Computed properties of Sn5GeAs6 (Cm)

Sn5GeAs6 was modelled from GeAs (C2/m) by replacing 83.3% of the Ge by Sn in an ordered pattern.

How was it computed?
The geometry is from r2SCAN+D3(BJ) (our DFT code, 500 eV cutoff) under symmetry constraints. Single-point runs followed with the hybrid HSE06+D3(BJ) (VASP). Values from rVV10 (our DFT code) follow a separate relaxation.

Computing times, on virtual CPUs of a shared AMD EPYC server
Method | k-points | One run
r2SCAN+D3(BJ) (our DFT code) | 7×7×3 | 1.9 min on 2 CPUs
rVV10 (our DFT code) | 7×7×3 | 2.2 min on 1 CPU
r2SCAN+rVV10 (VASP) | 7×7×3 | not given
MS1 (VASP) | 7×7×3 | not given
HSE06+D3(BJ) (VASP) | 4×4×2 | not given
One run is the wall time to compute the 12-atom cell from scratch, at fixed geometry with those k-points, plus any analysis of its bands, orbitals and charges, which differs between methods.

Where are the atoms?
data_Sn5GeAs6
_symmetry_space_group_name_H-M 'Cm'
_symmetry_Int_Tables_number 8
_cell_length_a 16.373
_cell_length_b 4.018
_cell_length_c 10.029
_cell_angle_alpha 90
_cell_angle_beta 98.68
_cell_angle_gamma 90
loop_
_atom_site_label
_atom_site_fract_x
_atom_site_fract_y
_atom_site_fract_z
Sn1 0.9307 0 0.9027
Sn2 0.077 0 0.0942
Ge1 0.7501 0 0.2835
Sn3 0.2458 0 0.7232
Sn4 0.6266 0 0.4311
Sn5 0.3727 0 0.5632
As1 0.9699 0 0.6539
As2 0.0302 0 0.3366
As3 0.641 0 0.698
As4 0.3436 0 0.2981
As5 0.6748 0 0.0526
As6 0.3375 0 0.9628

What does the calculation predict?
Property | r2SCAN+D3(BJ) | HSE06+D3(BJ) | rVV10
Band gap (eV) | 0.35 | 0.56 | 0.00
Formation energy (eV/atom) | −0.068 | n/a | −0.042
Volume per atom (Å³) | 27.18 | n/a | 28.56
Bulk modulus (GPa) | n/a | n/a | 33

In r2SCAN+D3(BJ) the gap is nearly direct; the valence edge is mainly As p and Sn p.

What is known of its stability?
At 0 K, r2SCAN+D3(BJ) finds no imaginary vibration at the zone centre. Its r2SCAN+D3(BJ) energy of mixing from GeAs and SnAs in the C2/m structure is +8 meV/atom.